Relaxed structures: HfZr3Si4S4

One point defect at a time was put into HfZr3Si4S4: Si vacancy; Zr vacancy (site 2 of 2); Si interstitial. The perfect cell has 24 atoms. Its lattice was held, and the atoms relaxed.

HfZr3Si4S4 (I4mm), relaxed in r2SCAN (VASP):
{"group": "I4mm", "cell": {"a": 5.002, "c": 16.276}, "sites": [["Hf", "2a", 0, 0, 0.3838], ["S", "2a", 0, 0, 0.0619], ["S", "2a", 0, 0, 0.5606], ["S", "4b", 0, 0.5, 0.4377], ["Si", "8c", 0.2497, 0.2497, 0.2505], ["Zr", "2a", 0, 0, 0.8839], ["Zr", "4b", 0, 0.5, 0.1162]]}

A neutral Si vacancy in HfZr3Si4S4 (I4mm), 24-atom cell, relaxed in r2SCAN (VASP):
23
Lattice="7.0739 0 0 0 7.0739 0 0 -3.5369 8.1382" pbc="T T T"
Si 0 3.538 0.008
Zr 1.833 0.001 2.177
Zr 5.241 0.001 2.177
Zr 1.756 3.54 2.181
Zr 5.318 3.54 2.181
S 0 1.727 3.015
S 0 5.35 2.996
S 3.537 1.789 3.093
S 3.537 5.287 3.115
S 1.776 -0.003 5.057
S 5.298 -0.003 5.057
S 1.71 3.534 5.14
S 5.364 3.534 5.14
Hf 3.537 -1.779 5.961
Zr 0 -1.704 5.965
Hf 0 1.688 5.955
Zr 3.537 1.776 5.954
Si 1.753 -1.787 8.133
Si 5.321 -1.787 8.133
Si 3.537 0.002 8.13
Si 1.739 1.796 8.127
Si 5.335 1.796 8.127
Si 3.537 3.538 8.114

A neutral Si vacancy in HfZr3Si4S4 (I4mm), 24-atom cell, relaxed in PBEsol (VASP):
23
Lattice="7.0131 0 0 0 7.0131 0 0 -3.5065 8.0473" pbc="T T T"
Si 0 3.506 0.001
Zr 1.813 0 2.177
Zr 5.2 0 2.177
Zr 1.74 3.509 2.178
Zr 5.273 3.509 2.178
S 0 1.715 3.008
S 0 5.302 2.991
S 3.507 1.775 3.076
S 3.507 5.24 3.097
S 1.765 -0.003 4.98
S 5.248 -0.003 4.98
S 1.702 3.504 5.054
S 5.311 3.504 5.054
Hf 3.507 -1.766 5.875
Zr 0 -1.692 5.871
Hf 0 1.681 5.861
Zr 3.507 1.762 5.871
Si 1.72 -1.788 8.042
Si 5.293 -1.788 8.042
Si 3.507 0.002 8.043
Si 1.709 1.795 8.038
Si 5.304 1.795 8.038
Si 3.507 3.507 8.032

A neutral Zr vacancy (site 2 of 2) in HfZr3Si4S4 (I4mm), 24-atom cell, relaxed in r2SCAN (VASP):
23
Lattice="7.0739 0 0 0 7.0739 0 0 -3.5369 8.1382" pbc="T T T"
Si 0.005 -0.002 0.01
Si 3.532 0.002 0.01
Si 1.771 1.764 0.007
Si 1.766 5.31 0.007
Zr 5.305 0 2.25
Zr 1.768 0 2.301
Zr 1.768 3.537 2.251
S 0.011 1.761 3.094
S 3.53 1.764 3.066
S 0.007 5.31 3.066
S 3.526 5.313 3.094
S 5.305 0 5.043
S 1.768 0 5.062
S 1.768 3.537 5.071
S 5.305 3.537 5.062
Hf 3.558 -1.772 5.889
Zr 7.054 -1.771 5.893
Zr 3.557 1.771 5.893
Hf 7.052 1.772 5.889
Si 5.304 -1.739 8.132
Si 3.563 -0.002 8.12
Si 7.048 0.002 8.12
Si 5.307 1.739 8.132

A neutral Zr vacancy (site 2 of 2) in HfZr3Si4S4 (I4mm), 24-atom cell, relaxed in PBEsol (VASP):
23
Lattice="7.0131 0 0 0 7.0131 0 0 -3.5065 8.0473" pbc="T T T"
Si 0.002 -0.001 0.011
Si 3.505 0.001 0.011
Si 1.755 1.75 0.01
Si 5.259 1.777 0.005
Si 3.53 3.505 0.002
Si 6.99 3.508 0.002
Si 5.261 5.237 0.005
Si 1.752 5.263 0.01
Zr 5.26 0 2.239
Zr 1.753 3.507 2.236
Zr 1.753 0 2.272
S 3.511 1.758 3.036
S 7.009 5.256 3.036
S 0 1.754 3.062
S 3.507 5.259 3.062
S 1.753 0 4.988
S 5.26 0 4.98
S 1.753 3.507 4.995
S 5.26 3.507 4.974
Hf 3.527 -1.757 5.816
Zr 6.993 -1.757 5.819
Zr 3.526 1.757 5.819
Hf 6.993 1.757 5.816

A neutral Si interstitial in HfZr3Si4S4 (I4mm), 24-atom cell, relaxed in r2SCAN (VASP):
25
Lattice="7.0739 0 0 0 7.0739 0 0 -3.5369 8.1382" pbc="T T T"
Si 3.537 3.562 0.006
Si 1.8 5.305 0.015
Si 5.274 5.305 0.015
Si 3.537 7.049 0.006
Si 0 1.768 1.024
Zr 1.777 -0.011 2.174
Zr 5.297 -0.011 2.174
Zr 1.777 3.548 2.174
Zr 5.297 3.548 2.174
S 3.537 1.768 3.07
S 0 5.305 3.054
S 3.537 5.305 3.134
S 0 1.768 3.32
S 1.759 -0.011 5.068
S 5.314 -0.011 5.068
S 1.759 3.548 5.068
S 5.314 3.548 5.068
Hf 3.537 -1.768 5.877
Zr 3.537 1.768 5.944
Hf 0 1.768 5.957
Zr 0 -1.768 6.116
Si 1.981 -1.768 8.038
Si 5.093 -1.768 8.038
Si 0 0.206 8.061
Si 0 3.331 8.061

A neutral Si interstitial in HfZr3Si4S4 (I4mm), 24-atom cell, relaxed in PBEsol (VASP):
25
Lattice="7.0131 0 0 0 7.0131 0 0 -3.5065 8.0473" pbc="T T T"
Si 1.794 5.26 0.011
Si 5.22 5.26 0.011
Si 0 1.753 1.052
Zr 1.76 -0.009 2.173
Zr 5.253 -0.009 2.173
Zr 1.76 3.515 2.173
Zr 5.253 3.515 2.173
S 3.507 1.753 3.054
S 0 5.26 3.055
S 3.507 5.26 3.102
S 0 1.753 3.32
S 1.741 -0.01 4.986
S 5.272 -0.01 4.986
S 1.741 3.517 4.986
S 5.272 3.517 4.986
Hf 3.507 -1.753 5.793
Hf 0 1.753 5.889
Zr 3.507 1.753 5.854
Zr 0 -1.753 6.005
Si 1.961 -1.753 7.939
Si 5.052 -1.753 7.939
Si 3.507 0.031 8.045
Si 0 0.201 7.973
Si 0 3.305 7.973
Si 3.507 3.475 8.045
